Cd2TiO4 (Pbam)

Cd2TiO4 was modelled from Cd2SnO4 (Pbam) by replacing Sn by Ti.

Method
We optimised the atoms and lattice with plane-wave PBE in our DFT code, keeping the symmetry. We then ran the hybrid HSE06 (VASP) and PBEsol (VASP) on the result. For comparison we relaxed it with the machine-learned potential SevenNet-l3i5.

Computing times, on virtual CPUs of a shared Intel Xeon (Granite Rapids) server
Method | k-points | One run
PBE (our DFT code) | 4×2×7 | 53 s on 1 CPU
PBEsol (VASP) | 4×2×7 | not given
HSE06 (VASP) | 2×1×4 | not given
SevenNet-l3i5 | n/a | under 1 s on 1 CPU
One run is the wall time to compute the 14-atom cell from scratch, at fixed geometry with those k-points, plus any analysis of its bands, orbitals and charges, which differs between methods.

A machine-learned potential finds that this structure, once disturbed, distorts and gains at least 6 meV per atom.

Properties
Property | Method and value
Band gap (eV) | PBE gives 1.47, HSE06 gives 2.93, PBEsol gives 1.35
Formation energy (eV/atom) | PBE gives −1.851, SevenNet-l3i5 gives −1.863
Volume per atom (Å³) | PBE gives 12.34, SevenNet-l3i5 gives 12.38
Bulk modulus (GPa) | PBE gives 139, SevenNet-l3i5 gives 146
Harmonic-mean electron mass (m_e) | PBE gives 0.275, PBEsol gives 0.262
Harmonic-mean hole mass (m_e) | PBE gives 1.21, PBEsol gives 1.14
Shear modulus (GPa) | PBE gives 45, SevenNet-l3i5 gives 46

In PBE the gap is direct; the valence edge is mainly O p; the conduction edge is mainly Cd s and Ti d.

Stability
At 0 K, PBE finds it unstable, with imaginary vibration at the zone centre (down to 160i cm⁻¹).

Structure
data_Cd2TiO4
_symmetry_space_group_name_H-M 'Pbam'
_symmetry_Int_Tables_number 55
_cell_length_a 5.5
_cell_length_b 10.188
_cell_length_c 3.083
_cell_angle_alpha 90
_cell_angle_beta 90
_cell_angle_gamma 90
loop_
_atom_site_label
_atom_site_fract_x
_atom_site_fract_y
_atom_site_fract_z
O1 0.3637 0.3194 0
O2 0.221 0.043 0.5
Cd1 0.0486 0.3241 0.5
Ti1 0 0 0

Ti has 6 O at 1.99 to 2.01 Å; Cd has 6 O at 2.25 to 2.56 Å.